Relaxed structures: WMoSe2Te2

In WMoSe2Te2, one W atom in 4 was replaced by Cr, Sb or Ta. All runs used one cell of 24 atoms, in which the atoms and the lattice relaxed.

Cr substituting for W in WMoSe2Te2 (P3m1), 1 in 4, relaxed in rev-vdW-DF2 (VASP) (doubtful):
{"group": "P3m1", "cell": {"a": 6.824, "c": 13.485}, "sites": [["Cr", "1a", 0, 0, 0.7456], ["Mo", "1b", "1/3", "2/3", 0.2436], ["Mo", "3d", 0.3334, 0.1667, 0.2435], ["Se", "1a", 0, 0, 0.1233], ["Se", "1b", "1/3", "2/3", 0.6214], ["Se", "3d", 0.3225, 0.1613, 0.6269], ["Se", "3d", 0.5, 0.0001, 0.1231], ["Te", "1a", 0, 0, 0.3827], ["Te", "1b", "1/3", "2/3", 0.8836], ["Te", "3d", 0.3264, 0.1632, 0.8804], ["Te", "3d", 0.5002, 0.0003, 0.3829], ["W", "3d", 0.0019, 0.5009, 0.7431]]}

Sb substituting for W in WMoSe2Te2 (P3m1), 1 in 4, relaxed in rev-vdW-DF2 (VASP):
{"group": "P3m1", "cell": {"a": 6.949, "c": 13.544}, "sites": [["Mo", "1b", "1/3", "2/3", 0.2436], ["Mo", "3d", 0.3336, 0.1668, 0.2444], ["Sb", "1a", 0, 0, 0.723], ["Se", "1a", 0, 0, 0.1265], ["Se", "1b", "1/3", "2/3", 0.6319], ["Se", "3d", 0.3673, 0.1836, 0.6157], ["Se", "3d", 0.5, 0.0001, 0.1259], ["Te", "1a", 0, 0, 0.3814], ["Te", "1b", "1/3", "2/3", 0.8804], ["Te", "3d", 0.0012, 0.5006, 0.381], ["Te", "3d", 0.3504, 0.1752, 0.8913], ["W", "3d", 0.5037, 0.0074, 0.7461]]}

Ta substituting for W in WMoSe2Te2 (P3m1), 1 in 4, relaxed in rev-vdW-DF2 (VASP):
{"group": "P3m1", "cell": {"a": 6.893, "c": 13.367}, "sites": [["Mo", "1b", "1/3", "2/3", 0.2454], ["Mo", "3d", 0.3334, 0.1667, 0.2452], ["Se", "1a", 0, 0, 0.1246], ["Se", "1b", "1/3", "2/3", 0.6228], ["Se", "3d", 0.0002, 0.5001, 0.1248], ["Se", "3d", 0.3371, 0.1685, 0.6207], ["Ta", "1a", 0, 0, 0.7405], ["Te", "1a", 0, 0, 0.3844], ["Te", "1b", "1/3", "2/3", 0.8809], ["Te", "3d", 0.3363, 0.1682, 0.8836], ["Te", "3d", 0.5001, 0.0002, 0.3846], ["W", "3d", 0.5011, 0.0021, 0.7416]]}
